Relaxed structures: PdNiSi2

Films of PdNiSi2 were cut with (010) or (100) faces. Each has the bulk's composition, and bare surfaces. Indices refer to the conventional cell of the ordered crystal (Pmn21). The in-plane lattice was held at the bulk's, and all atoms relaxed.

The (010) surface of PdNiSi2 (Pmn21), 10.9 Å film, relaxed in PBE (VASP):
16
Lattice="5.9228 0 0 0 3.4103 0 0 0 22.9754" pbc="T T F"
Si 0.59 1.705 6.669
Pd 4.1 1.705 7.293
Ni 1.779 0 7.586
Si 5.389 0 8.335
Si 2.588 1.705 9.142
Ni 4.768 1.705 10.14
Pd 1.058 0 10.17
Si 3.418 0 11.03
Si 0.457 1.705 11.946
Ni 1.807 0 12.836
Pd 4.02 1.705 12.806
Si 5.549 0 13.833
Si 2.428 1.705 14.64
Ni 4.74 1.705 15.39
Pd 1.139 0 15.683
Si 3.552 0 16.306

The (100) surface of PdNiSi2 (Pmn21), 11.9 Å film, relaxed in PBE (VASP):
28
Lattice="5.4308 0 0 0 5.9228 0 0 0 23.2328" pbc="T T F"
Si 5.048 0.392 6.619
Si 2.274 2.672 6.638
Pd 4.169 4.057 6.571
Ni 1.392 4.782 6.833
Ni 4.047 1.793 8.231
Si 0.359 3.402 8.238
Si 3.119 5.469 8.184
Pd 1.336 1.117 8.262
Si 4.986 0.468 9.908
Si 2.342 2.54 9.934
Ni 1.387 4.77 9.907
Pd 4.128 4.065 9.983
Pd 1.274 1.103 11.616
Ni 4.032 1.8 11.616
Si 0.474 3.447 11.616
Si 3.061 5.515 11.616
Si 4.986 0.468 13.325
Si 2.342 2.54 13.299
Pd 4.128 4.065 13.25
Ni 1.387 4.77 13.326
Pd 1.336 1.117 14.971
Ni 4.047 1.793 15.002
Si 0.359 3.402 14.995
Si 3.119 5.469 15.049
Ni 1.392 4.782 16.4
Si 5.048 0.392 16.614
Si 2.274 2.672 16.594
Pd 4.169 4.057 16.662
